Computed properties of Sr2HfBiO6 (P-1)

Sr2HfBiO6 was derived from Ba2HfBiO6 (P-1) by replacing Ba by Sr.

We optimised the atoms and lattice with plane-wave r2SCAN in VASP, keeping the symmetry. For comparison we relaxed it with the machine-learned potential SevenNet-0.

Computing times, on virtual CPUs of a shared AMD EPYC server
Method | k-points | One run
r2SCAN (VASP) | 7×7×8 | not given
r2SCAN (GPAW) | 7×7×8 | 22 min on 8 CPUs
SevenNet-0 | n/a | under 1 s on 1 CPU
One run is the wall time to compute the 10-atom cell from scratch, at fixed geometry with those k-points, plus any analysis of its bands, orbitals and charges, which differs between methods.

To within 0.02 Å, the relaxed crystal has the higher symmetry C2/m. A machine-learned potential finds that this structure, once disturbed, distorts and gains at least 14 meV per atom. In a test of crystals so near a higher symmetry, about one in twenty had stopped over 1 meV per atom short of its minimum. The density of states is a broadened average over interpolated bands, and can be 20% or more from the value at the Fermi level itself.

The crystal is triclinic (P-1). Its primitive cell in fractional coordinates:
a, b, c = 5.889, 5.93, 5.917 Å; α, β, γ = 60.07°, 59.84°, 89.54°
O 0.2071 0.3149 0.9965
O 0.7929 0.6851 0.0035
O 0.2066 0.3152 0.4814
O 0.7934 0.6848 0.5186
O 0.3562 0.8347 0.904
O 0.6438 0.1653 0.096
Sr 0.236 0.7334 0.5155
Sr 0.764 0.2666 0.4845
Hf 0.5 0.5 0
Bi 0 0 0

At 0 K, SevenNet-0 finds it unstable, with imaginary vibration in a supercell of 80 atoms (down to 80i cm⁻¹).

Method | Formation energy (eV/atom) | Volume per atom (Å³) | Bulk modulus (GPa) | Density of states at E_F (states/eV per atom)
r2SCAN | −2.815 | 14.65 | n/a | 0.27
SevenNet-0 | −2.602 | 15.11 | 130 | n/a

It has no band gap in r2SCAN, and the states at the Fermi level are mainly O p and Bi s. The hybrid HSE06 in the program VASP has no result, as it failed a test of convergence.